Orthorhombic YBO2Se from first principles

The starting structure is a calculated one from the Open Quantum Materials Database.

Structure relaxed by HSE06 in our DFT code. Also run on that structure: G0W0@r2SCAN (VASP). Relaxed separately: r2SCAN (our DFT code).

Computing times, on virtual CPUs of a shared AMD EPYC server
Method | k-points | One run
HSE06 (our DFT code) | 5×5×6 | 84 s on 4 CPUs
r2SCAN (our DFT code) | 5×5×6 | 80 s on 1 CPU
r2SCAN+D3(BJ) (our DFT code) | 5×5×6 | 40 s on 1 CPU
LMBJ (VASP) | 5×5×6 | not given
DSH (our DFT code) | 3×3×4 | 93 s on 1 CPU
G0W0@r2SCAN (VASP) | 3×3×4 | not given
evGW0@r2SCAN (VASP) | 2×2×3 | not given
G0W0+BSE (VASP) | 5×5×6 | not given
One run is the wall time to compute the 10-atom cell from scratch, at fixed geometry with those k-points, plus any analysis of its bands, orbitals and charges, which differs between methods. One run of DSH (our DFT code) leaves out the run for its permittivity. The time of a method with +BSE in its name includes its semilocal bands and screening, but not the run whose gap it borrows.

The G0W0@r2SCAN gap is rough, as its basis and k-mesh aren't fully converged.

{"space_group": "Cmc21 (No. 36)", "abc_angstrom": [5.632, 16.586, 4.17], "angles": [90, 90, 90], "sites": [["B", "4a", 0, 0.0401, 0.912], ["O", "4a", 0, 0.0312, 0.5812], ["O", "4a", 0, 0.1153, 0.0149], ["Se", "4a", 0, 0.308, 0.0065], ["Y", "4a", 0, 0.1798, 0.4991]]}

Y has 3 O at 2.29 to 2.49 and 4 Se at 2.82 to 3.00 Å; B has 3 O at 1.32 to 1.39 Å.

Property | HSE06 | G0W0@r2SCAN | r2SCAN
Band gap (eV) | 3.33 | 4.22 | 2.77
Formation energy (eV/atom) | −2.658 | n/a | −2.721
Volume per atom (Å³) | 19.48 | n/a | 19.42
Harmonic-mean electron mass (m_e) | n/a | n/a | 1.348

In HSE06 the gap is indirect. The self-consistent evGW0@r2SCAN in the program VASP gives a band gap of 4.48 eV. LMBJ in the program VASP disagrees on the harmonic-mean electron mass, giving 3.040 m_e. LDA in the program GPAW disagrees on the harmonic-mean electron mass, giving 1.765 m_e. Excitons were added by the Bethe-Salpeter equation (G0W0+BSE, in VASP), on r2SCAN bands moved rigidly to the gap of G0W0@r2SCAN. In tests, such excitons' binding energies lay 10 to 90% above those of published calculations. The ions are held still. In a polar crystal their screening weakens the real binding, at times severalfold if it is well under 1 eV. The equation's k-mesh and limited bands can put its refractive index 5% off, or 10% near the absorption edge. Too narrow a borrowed gap puts the excitons too low by as much, and an index too high. In G0W0+BSE, the lowest direct exciton's binding energy is 0.70 eV, the lowest bright exciton's energy is 4.00 eV and the mean refractive index at 589 nm is 2.07. The binding energy counts from the smallest direct gap, and that exciton is dark or weak.

The measured band gap is 3.45 eV (Lu et al., 2020), while G0W0@r2SCAN gives 4.22 eV.

At 0 K, HSE06 finds no imaginary vibration at the zone centre.